Sn9C7 (P3m1)

This crystal was built from Ge9C7 (P3m1; itself made from Ge by substitution) by replacing Ge by Sn.

We optimised the atoms and lattice with plane-wave r2SCAN+rVV10 in VASP, keeping the symmetry. We then ran the hybrid HSE06 (VASP) on the result.

Computing times, on virtual CPUs of a shared Intel Xeon server
Method | k-points | One run
r2SCAN+rVV10 (VASP) | 12×12×1 | 2.4 min on 16 CPUs
TM (VASP) | 12×12×1 | 37 min on 4 CPUs
HSE06 (VASP) | 12×12×1 | 98 min on 16 CPUs
One run is the wall time to compute the 16-atom cell from scratch, at fixed geometry with those k-points, plus any analysis of its bands, orbitals and charges, which differs between methods. HSE06 (VASP) takes its exact exchange from every second k-point along each axis.

A machine-learned potential finds that this structure, once disturbed, distorts and gains at least 265 meV per atom. The formation energy's elemental references include diamond-cubic C. HSE06 tends to make a metal's bands too wide and its moments too large, so a GGA is often nearer to measurement. The density of states is a broadened average over interpolated bands, and can be 20% or more from the value at the Fermi level itself.

The crystal is trigonal (P3m1). Its primitive cell in extended XYZ format, in Å:
16
Lattice="3.2279 0 0 -1.6139 2.7954 0 0 0 31.7703" pbc="T T T"
C 0 0 5.922
C 0 0 23.152
C 0 0 24.62
C 0 0 28.247
C 0 0 19.489
C 0 1.864 22.587
C 1.614 0.932 27.738
Sn 0 0 8.075
Sn 0 0 17.32
Sn 0 0 30.516
Sn 0 1.864 4.951
Sn 1.614 0.932 11.135
Sn 1.614 0.932 14.197
Sn 0 1.864 2.016
Sn 1.614 0.932 25.561
Sn 0 1.864 20.407

In r2SCAN+rVV10 it is unstable against its elements.

Property | r2SCAN+rVV10 | HSE06
Formation energy (eV/atom) | 1.043 | n/a
Volume per atom (Å³) | 17.92 | n/a
Density of states within 0.4 eV of E_F (states/eV per atom) | 0.26 | 0.20

It has no band gap in r2SCAN+rVV10, and the states at the Fermi level are mainly Sn p and C p. It has none in HSE06 either.